Relaxed structures: Pd4SiP

In Pd4SiP, one Si atom in 4 was replaced by Ge or Pb. All runs used one cell of 24 atoms, in which the atoms and the lattice relaxed.

Pd4SiP (Fddd), relaxed in r2SCAN (VASP):
{"group": "Fddd", "origin": 2, "cell": {"a": 7.972, "b": 8.007, "c": 11.556}, "sites": [["P", "8a", 0.125, 0.125, 0.125], ["Pd", "32h", 0.1246, 0.3746, 0.2497], ["Si", "8b", 0.125, 0.125, 0.625]]}

Pd4SiP (Fddd), relaxed in PBEsol (VASP):
{"group": "Fddd", "origin": 2, "cell": {"a": 7.91, "b": 7.944, "c": 11.499}, "sites": [["P", "8a", 0.125, 0.125, 0.125], ["Pd", "32h", 0.1242, 0.3742, 0.2497], ["Si", "8b", 0.125, 0.125, 0.625]]}

Pd4SiP (Fddd), relaxed in BEEF-vdW (VASP):
{"group": "Fddd", "origin": 2, "cell": {"a": 8.08, "b": 8.114, "c": 11.672}, "sites": [["P", "8a", 0.125, 0.125, 0.125], ["Pd", "32h", 0.1246, 0.3746, 0.2497], ["Si", "8b", 0.125, 0.125, 0.625]]}

Ge substituting for Si in Pd4SiP (Fddd), 1 in 4, relaxed in r2SCAN (VASP):
{"group": "C222", "cell": {"a": 7.993, "b": 11.607, "c": 8.024}, "sites": [["Ge", "2c", 0, 0.5, 0.5], ["P", "2b", 0, 0.5, 0], ["P", "2d", 0, 0, 0.5], ["P", "4k", 0.25, 0.25, 0.7504], ["Pd", "8l", 0.0003, 0.1238, 0.7508], ["Pd", "8l", 0.0003, 0.3722, 0.755], ["Pd", "8l", 0.2445, 0.1275, 0.5002], ["Pd", "8l", 0.249, 0.1251, 0.9995], ["Si", "2a", 0, 0, 0], ["Si", "4k", 0.25, 0.25, 0.249]]}

Ge substituting for Si in Pd4SiP (Fddd), 1 in 4, relaxed in PBEsol (VASP):
{"group": "C222", "cell": {"a": 7.937, "b": 11.538, "c": 7.963}, "sites": [["Ge", "2c", 0, 0.5, 0.5], ["P", "2b", 0, 0.5, 0], ["P", "2d", 0, 0, 0.5], ["P", "4k", 0.25, 0.25, 0.7505], ["Pd", "8l", 0.0006, 0.1239, 0.7504], ["Pd", "8l", 0.0009, 0.3723, 0.7553], ["Pd", "8l", 0.2443, 0.1274, 0.5007], ["Pd", "8l", 0.2495, 0.1251, 0.9992], ["Si", "2a", 0, 0, 0], ["Si", "4k", 0.25, 0.25, 0.2492]]}

Ge substituting for Si in Pd4SiP (Fddd), 1 in 4, relaxed in BEEF-vdW (VASP):
{"group": "C222", "cell": {"a": 8.108, "b": 11.722, "c": 8.134}, "sites": [["Ge", "2c", 0, 0.5, 0.5], ["P", "2b", 0, 0.5, 0], ["P", "2d", 0, 0, 0.5], ["P", "4k", 0.25, 0.25, 0.7503], ["Pd", "8l", 0.0003, 0.1237, 0.7511], ["Pd", "8l", 0.0004, 0.3719, 0.7557], ["Pd", "8l", 0.2437, 0.1276, 0.5002], ["Pd", "8l", 0.2488, 0.1251, 0.9997], ["Si", "2a", 0, 0, 0], ["Si", "4k", 0.25, 0.25, 0.2492]]}

Pb substituting for Si in Pd4SiP (Fddd), 1 in 4, relaxed in r2SCAN (VASP):
{"group": "C222", "cell": {"a": 8.313, "b": 11.171, "c": 8.318}, "sites": [["P", "2b", 0, 0.5, 0], ["P", "2d", 0, 0, 0.5], ["P", "4k", 0.25, 0.25, 0.7461], ["Pb", "2c", 0, 0.5, 0.5], ["Pd", "8l", 0.0004, 0.1231, 0.2412], ["Pd", "8l", 0.0017, 0.3667, 0.7806], ["Pd", "8l", 0.2185, 0.1319, 0.501], ["Pd", "8l", 0.2418, 0.1253, 0.0007], ["Si", "2a", 0, 0, 0], ["Si", "4k", 0.25, 0.25, 0.2511]]}

Pb substituting for Si in Pd4SiP (Fddd), 1 in 4, relaxed in PBEsol (VASP):
{"group": "C222", "cell": {"a": 8.263, "b": 11.06, "c": 8.261}, "sites": [["P", "2b", 0, 0.5, 0], ["P", "2d", 0, 0, 0.5], ["P", "4k", 0.25, 0.25, 0.7481], ["Pb", "2c", 0, 0.5, 0.5], ["Pd", "8l", 0.0004, 0.1232, 0.2423], ["Pd", "8l", 0.0025, 0.3672, 0.7795], ["Pd", "8l", 0.22, 0.1313, 0.5028], ["Pd", "8l", 0.2426, 0.1254, 0.0006], ["Si", "2a", 0, 0, 0], ["Si", "4k", 0.25, 0.25, 0.2522]]}

Pb substituting for Si in Pd4SiP (Fddd), 1 in 4, relaxed in BEEF-vdW (VASP):
{"group": "C222", "cell": {"a": 8.394, "b": 11.439, "c": 8.379}, "sites": [["P", "2b", 0, 0.5, 0], ["P", "2d", 0, 0, 0.5], ["P", "4k", 0.25, 0.25, 0.7466], ["Pb", "2c", 0, 0.5, 0.5], ["Pd", "8l", 0.0004, 0.1223, 0.2416], ["Pd", "8l", 0.0014, 0.3645, 0.782], ["Pd", "8l", 0.2174, 0.1328, 0.5008], ["Pd", "8l", 0.2412, 0.1252, 0.0004], ["Si", "2a", 0, 0, 0], ["Si", "4k", 0.25, 0.25, 0.2506]]}
